Relaxed structures: Sn2Cr3Se8

One point defect at a time was put into Sn2Cr3Se8: Cr vacancy (site 1 of 2); Se vacancy (next to 2 Cr and 1 Sn); Sn vacancy. The perfect cell has 26 atoms. Its lattice was held, and the atoms relaxed.

Sn2Cr3Se8 (C2/m), spin-polarized, relaxed in r2SCAN:
{"group": "C2/m", "cell": {"a": 13.285, "b": 7.548, "c": 6.502, "beta": 108.44}, "sites": [["Cr", "2a", 0, 0, 0], ["Cr", "4h", 0, 0.2507, 0.5], ["Se", "4i", 0.1084, 0, 0.7327], ["Se", "4i", 0.1131, 0.5, 0.7263], ["Se", "8j", 0.1115, 0.2455, 0.2467], ["Sn", "4i", 0.2449, 0, 0.4774]]}

A neutral Cr vacancy (site 1 of 2) in Sn2Cr3Se8 (C2/m), 26-atom cell, spin-polarized, relaxed in r2SCAN:
{"group": "C2/m", "cell": {"a": 13.285, "b": 7.548, "c": 13.004, "beta": 108.44}, "sites": [["Cr", "2c", 0, 0, 0.5], ["Cr", "8j", 0.0008, 0.2503, 0.7445], ["Se", "4i", 0.1087, 0, 0.3685], ["Se", "4i", 0.1117, 0.5, 0.8582], ["Se", "4i", 0.114, 0, 0.8588], ["Se", "4i", 0.1143, 0.5, 0.3692], ["Se", "8j", 0.1143, 0.2439, 0.62], ["Se", "8j", 0.1161, 0.2523, 0.1316], ["Sn", "4i", 0.2414, 0, 0.2348], ["Sn", "4i", 0.2485, 0.5, 0.2532]]}

A neutral Cr vacancy (site 1 of 2) in Sn2Cr3Se8 (C2/m), 26-atom cell, spin-polarized, relaxed in PBEsol:
{"group": "C2/m", "cell": {"a": 13.52, "b": 7.409, "c": 12.526, "beta": 108.61}, "sites": [["Cr", "2c", 0, 0, 0.5], ["Cr", "8j", 0.0021, 0.2526, 0.7474], ["Se", "4i", 0.1034, 0, 0.3666], ["Se", "4i", 0.1094, 0.5, 0.369], ["Se", "4i", 0.1097, 0, 0.8623], ["Se", "4i", 0.1102, 0.5, 0.8633], ["Se", "8j", 0.1088, 0.2538, 0.1249], ["Se", "8j", 0.1094, 0.2446, 0.6196], ["Sn", "4i", 0.24, 0, 0.2319], ["Sn", "4i", 0.2462, 0.5, 0.249]]}

A neutral Se vacancy (next to 2 Cr and 1 Sn) in Sn2Cr3Se8 (C2/m), 26-atom cell, spin-polarized, relaxed in r2SCAN:
25
Lattice="0 -7.5477 0 -6.6425 -3.7738 0.0188 4.079 0 -12.3474" pbc="T T T"
Cr 3.932 -7.548 -12.321
Sn 0.248 -3.774 -11.05
Se -1.661 -9.444 -10.778
Se -1.661 -5.652 -10.778
Se 2.058 -7.548 -10.608
Cr -3.499 -9.634 -9.037
Sn -0.289 -7.548 -8.998
Cr -3.499 -5.462 -9.037
Se -2.679 -7.548 -7.863
Se 1.065 -5.689 -7.659
Se 1.065 -1.859 -7.659
Se -2.547 -3.774 -7.58
Cr 2.029 -7.548 -6.222
Se -3.684 -9.469 -4.593
Se -3.684 -5.626 -4.593
Se 0.035 -3.774 -4.452
Se 0.072 -7.548 -4.404
Sn -2.304 -3.774 -3.246
Cr -5.651 -9.393 -2.968
Sn -2.298 -7.548 -2.951
Cr -5.651 -5.702 -2.968
Se -4.587 -7.548 -1.608
Se -1.059 -5.679 -1.464
Se -4.683 -3.774 -1.453
Se -1.059 -1.869 -1.464

A neutral Se vacancy (next to 2 Cr and 1 Sn) in Sn2Cr3Se8 (C2/m), 26-atom cell, spin-polarized, relaxed in PBEsol:
25
Lattice="0 -7.409 0 -6.7598 -3.7045 -0.0334 4.0555 0 -11.8516" pbc="T T T"
Cr 3.933 -7.409 -11.818
Sn 0.104 -3.705 -10.591
Se -1.857 -9.26 -10.404
Se -1.857 -5.559 -10.404
Se 2.045 -7.409 -10.225
Cr -3.627 -9.514 -8.691
Cr -3.627 -5.304 -8.691
Sn -0.401 -7.409 -8.636
Se -2.883 -7.409 -7.611
Se 1.064 -5.558 -7.358
Se 1.064 -1.851 -7.358
Se -2.603 -3.705 -7.266
Cr 2.036 -7.409 -5.981
Se -3.844 -9.281 -4.498
Se -3.844 -5.537 -4.498
Se 0.117 -7.409 -4.269
Se 0.038 -3.705 -4.284
Sn -2.392 -3.705 -3.159
Cr -5.764 -9.209 -2.906
Sn -2.339 -7.409 -2.854
Cr -5.764 -5.609 -2.906
Se -4.704 -7.409 -1.558
Se -4.79 -3.705 -1.474
Se -1.006 -5.558 -1.384
Se -1.006 -1.851 -1.384

A neutral Sn vacancy in Sn2Cr3Se8 (C2/m), 26-atom cell, spin-polarized, relaxed in r2SCAN:
25
Lattice="0 -7.5477 0 -6.6425 -3.7738 0.0188 4.079 0 -12.3474" pbc="T T T"
Cr -2.531 -3.774 -12.269
Se -1.592 -9.593 -10.707
Se 2.1 -7.548 -10.703
Se -1.592 -5.503 -10.707
Se 2 -3.774 -10.502
Cr -3.565 -9.401 -9.288
Cr -3.565 -5.694 -9.288
Sn -0.231 -7.548 -9.117
Se -2.529 -7.548 -7.879
Se -2.631 -3.774 -7.803
Se 1.059 -5.707 -7.722
Se 1.059 -1.841 -7.722
Cr 2.061 -7.548 -6.395
Se -3.622 -9.479 -4.621
Se -3.622 -5.616 -4.621
Se 0.032 -7.548 -4.514
Se -0.037 -3.774 -4.467
Sn -2.329 -3.774 -3.2
Cr 1.007 -5.651 -3.081
Cr 1.007 -1.896 -3.081
Sn -2.266 -7.548 -3.007
Se -4.56 -7.548 -1.685
Se -4.671 -3.774 -1.638
Se -0.992 -5.701 -1.515
Se -0.992 -1.846 -1.515

A neutral Sn vacancy in Sn2Cr3Se8 (C2/m), 26-atom cell, spin-polarized, relaxed in PBEsol:
25
Lattice="0 -7.409 0 -6.7598 -3.7045 -0.0334 4.0555 0 -11.8516" pbc="T T T"
Cr -2.648 -3.705 -11.794
Se -1.82 -9.347 -10.372
Se -1.82 -5.471 -10.372
Se 2.094 -7.409 -10.284
Se 1.901 -3.705 -10.079
Cr 3.01 -5.483 -8.938
Cr 3.01 -1.926 -8.938
Sn -0.334 -7.409 -8.771
Se -2.722 -7.409 -7.568
Se -2.741 -3.705 -7.561
Se 1.062 -5.585 -7.359
Se 1.062 -1.825 -7.359
Cr 2.092 -7.409 -6.16
Se -3.764 -9.304 -4.526
Se -3.764 -5.514 -4.526
Se 0.13 -7.409 -4.368
Se 0.007 -3.705 -4.332
Sn -2.363 -3.705 -3.101
Cr -5.731 -9.236 -2.993
Cr -5.731 -5.582 -2.993
Sn -2.314 -7.409 -2.915
Se -4.688 -7.409 -1.623
Se -4.817 -3.705 -1.589
Se -0.938 -5.592 -1.432
Se -0.938 -1.817 -1.432
